Relaxed structures: Ti2CrN3

The amount of Bi in Ti2CrN3 was varied, by putting it in place of one Ti atom in cells of 30 and 12 atoms. In each cell the atoms and the lattice relaxed.

Ti2CrN3 (Immm), spin-polarized, relaxed in PBEsol (our DFT code):
{"group": "Immm", "cell": {"a": 2.954, "b": 4.172, "c": 8.756}, "sites": [["Cr", "2a", 0, 0, 0], ["N", "2d", 0, 0.5, 0], ["N", "4j", 0, 0.5, 0.3361], ["Ti", "4i", 0, 0, 0.3374]]}

Ti2CrN3 (Immm), spin-polarized, relaxed in r2SCAN (our DFT code):
{"group": "Immm", "cell": {"a": 2.978, "b": 4.213, "c": 8.895}, "sites": [["Cr", "2a", 0, 0, 0], ["N", "2d", 0, 0.5, 0], ["N", "4j", 0, 0.5, 0.3361], ["Ti", "4i", 0, 0, 0.3387]]}

Ti2CrN3 (Immm), spin-polarized, relaxed in SCAN (VASP):
{"group": "Immm", "cell": {"a": 2.979, "b": 4.202, "c": 8.916}, "sites": [["Cr", "2a", 0, 0, 0], ["N", "2d", 0, 0.5, 0], ["N", "4j", 0, 0.5, 0.336], ["Ti", "4i", 0, 0, 0.3387]]}

Bi substituting for Ti in Ti2CrN3 (Immm), 10% Bi, spin-polarized, relaxed in PBEsol (our DFT code):
30
Lattice="-4.5115 -2.1203 -4.4383 -4.5115 -2.1203 4.4383 -6.027 4.2653 0" pbc="T T T"
N -7.637 0.027 -4.338
N -6.011 -2.093 -2.991
Ti -9.056 0.123 -2.97
Ti -6.02 0.01 -2.883
N -9.033 2.143 -2.949
N -7.57 -0.02 -1.466
N -4.47 0.04 -1.466
Ti -7.439 -2.126 -1.433
Ti -4.518 -2.049 -1.416
N -10.614 0.185 -1.448
Ti -7.522 2.069 -1.416
Cr -6.02 0.01 -0.174
N -6.008 -2.076 0.035
Cr -3.006 -0.037 -0.026
Cr -12.061 0.098 0.036
Cr -9.034 0.057 -0.026
N -9.033 2.143 -0.009
N -6.032 2.096 0.035
Cr -6.006 4.187 0.036
N -8.915 -2.128 0.1
N -7.645 0.028 1.339
N -4.395 -0.008 1.339
N -10.541 -0.008 1.447
Ti -10.509 2.054 1.413
Ti -7.557 2.231 1.413
Ti -7.495 -2.223 1.468
Bi -6.02 0.01 2.919
N -5.938 -2.286 2.99
Ti -9.112 0.026 3.005
N -9.033 2.143 2.997

Bi substituting for Ti in Ti2CrN3 (Immm), 25% Bi, spin-polarized, relaxed in PBEsol (our DFT code):
12
Lattice="-1.5442 -2.1738 -4.5971 1.5442 2.1738 -4.5971 3.0815 -4.3428 0" pbc="T T T"
Cr 0 0 -9.171
Ti 1.541 -2.171 -7.72
N 3.041 -2.329 -6.144
N 0.04 -2.013 -6.144
Ti 0 0 -5.951
Cr 1.541 -2.171 -4.592
N 1.646 -4.333 -4.491
N 1.435 -0.01 -4.491
N -0.097 -2.17 -3.218
N 3.178 -2.172 -3.218
Ti 0 0 -3.081
Bi 1.541 -2.171 -1.543

Bi substituting for Ti in Ti2CrN3 (Immm), 25% Bi, spin-polarized, relaxed in SCAN (VASP) (doubtful):
12
Lattice="-1.5519 -2.1866 -4.6667 1.5519 2.1866 -4.6667 3.1106 -4.378 0" pbc="T T T"
Cr 0 0 -9.318
Ti 1.555 -2.189 -7.829
N 3.079 -2.352 -6.224
N 0.031 -2.026 -6.224
Ti 0 0 -6.057
Cr 1.555 -2.189 -4.663
N 1.645 -4.365 -4.55
N 1.465 -0.013 -4.55
N -0.082 -2.172 -3.266
N 3.192 -2.206 -3.266
Ti 0 0 -3.142
Bi 1.555 -2.189 -1.578
